Relaxed structures: CuInO2

Hydrostatic pressure was applied to CuInO2. The atoms and the lattice relaxed at each pressure.

CuInO2 (P4mm), unstable to distortion according to a learned potential, relaxed in PBE (Quantum ESPRESSO):
{"group": "P4mm", "cell": {"a": 3.996, "c": 3.294}, "sites": [["Cu", "1b", 0.5, 0.5, 0.8659], ["In", "1a", 0, 0, 0.2556], ["O", "2c", 0, 0.5, 0.9393]]}

CuInO2 (P4mm), at 2 GPa, relaxed in PBE (Quantum ESPRESSO) (doubtful):
{"group": "P4mm", "cell": {"a": 3.972, "c": 3.173}, "sites": [["Cu", "1b", 0.5, 0.5, 0.8606], ["In", "1a", 0, 0, 0.2851], ["O", "2c", 0, 0.5, 0.9272]]}

CuInO2 (P4mm), at 8 GPa, relaxed in PBE (Quantum ESPRESSO):
{"group": "P4mm", "cell": {"a": 3.926, "c": 2.991}, "sites": [["Cu", "1b", 0.5, 0.5, 0.8737], ["In", "1a", 0, 0, 0.3729], ["O", "2c", 0, 0.5, 0.8767]]}
